Trigonal NaCdBr3 from first principles

The starting structure is a calculated one, made by putting other elements into a structure from the Materials Project or the Crystallography Open Database and relaxing it with the learned potential PET-OMat.

We optimised the atoms and lattice with plane-wave PBEsol in VASP, keeping the symmetry. We then ran the hybrid HSE06 (VASP) on the result. For comparison we relaxed it with the machine-learned potential MACE-MPA-0.

Computing times, on virtual CPUs of a shared Intel Xeon server
Method | k-points | One run
PBEsol (VASP) | 5×5×5 | not given
r2SCAN (GPAW) | 5×5×5 | 7.6 min on 8 CPUs
HLE17 (VASP) | 5×5×5 | not given
DD-PBE0 (VASP) | 3×3×3 | not given
HSE06 (VASP) | 3×3×3 | not given
MACE-MPA-0 | n/a | under 1 s on 1 CPU
One run is the wall time to compute the 10-atom cell from scratch, at fixed geometry with those k-points, plus any analysis of its bands, orbitals and charges, which differs between methods. One run of DD-PBE0 (VASP) leaves out the run for its permittivity. Semilocal runs correct the energies, forces and stresses of HSE06 (VASP) for a coarse k-mesh, and a single run's time leaves them out.

The formation energy's elemental references include the Br2 molecule. The HSE06 k-mesh is coarse, which can put its gap about 0.05 eV off.

The crystal is trigonal (R-3). Its primitive cell in POSCAR format:
NaCdBr3
1.0
3.5548 2.0524 6.5518
-3.5548 2.0524 6.5518
0 -4.1047 6.5518
Na Br Cd
2 6 2
Direct
0.8535 0.8535 0.8535
0.1465 0.1465 0.1465
0.4502 0.723 0.0681
0.5498 0.277 0.9319
0.723 0.0681 0.4502
0.277 0.9319 0.5498
0.0681 0.4502 0.723
0.9319 0.5498 0.277
0.6592 0.6592 0.6592
0.3408 0.3408 0.3408

Na has 6 Br at 2.89 to 3.04 Å; Cd has 6 Br at 2.74 to 2.80 Å.

Property | PBEsol | HSE06 | MACE-MPA-0
Band gap (eV) | 2.85 | 4.22 | n/a
Formation energy (eV/atom) | −1.247 | n/a | −1.288
Volume per atom (Å³) | 28.68 | n/a | 30.51
Mean static permittivity | 8.1 | n/a | n/a
Bulk modulus (GPa) | 25 | n/a | 20
Harmonic-mean electron mass (m_e) | 0.291 | 0.309 | n/a

In PBEsol the gap is indirect; the valence edge is mainly Br p; the conduction edge is mainly Cd s and Br s. HLE17 in the program VASP disagrees on the harmonic-mean electron mass, giving 0.456 m_e.

At 0 K, PBEsol finds no imaginary vibration at the zone centre.